Relaxed structures: LaAlO3

A uniaxial stress strained LaAlO3 along [111]. Positive strain is tensile. The atoms and the rest of the lattice relaxed, so that the only stress is the imposed one.

LaAlO3 (Pm-3m), -1.5% uniaxial strain along [111], relaxed in PBEsol (GPAW):
{"group": "R-3m", "cell": {"a": 5.363, "c": 6.45}, "sites": [["Al", "3a", 0, 0, 0], ["La", "3b", 0, 0, 0.5], ["O", "9d", 0, 0.5, 0.5]]}

LaAlO3 (Pm-3m), -3% uniaxial strain along [111], relaxed in PBEsol (GPAW):
{"group": "R-3m", "cell": {"a": 5.381, "c": 6.352}, "sites": [["Al", "3a", 0, 0, 0], ["La", "3b", 0, 0, 0.5], ["O", "9d", 0, 0.5, 0.5]]}

LaAlO3 (Pm-3m), -4.5% uniaxial strain along [111], relaxed in PBEsol (GPAW):
{"group": "R-3m", "cell": {"a": 5.399, "c": 6.253}, "sites": [["Al", "3a", 0, 0, 0], ["La", "3b", 0, 0, 0.5], ["O", "9d", 0, 0.5, 0.5]]}

LaAlO3 (Pm-3m), -4.5% uniaxial strain along [111], other dimensions held, relaxed in PBEsol (GPAW):
{"group": "R-3m", "cell": {"a": 5.346, "c": 6.253}, "sites": [["Al", "3a", 0, 0, 0], ["La", "3b", 0, 0, 0.5], ["O", "9d", 0, 0.5, 0.5]]}
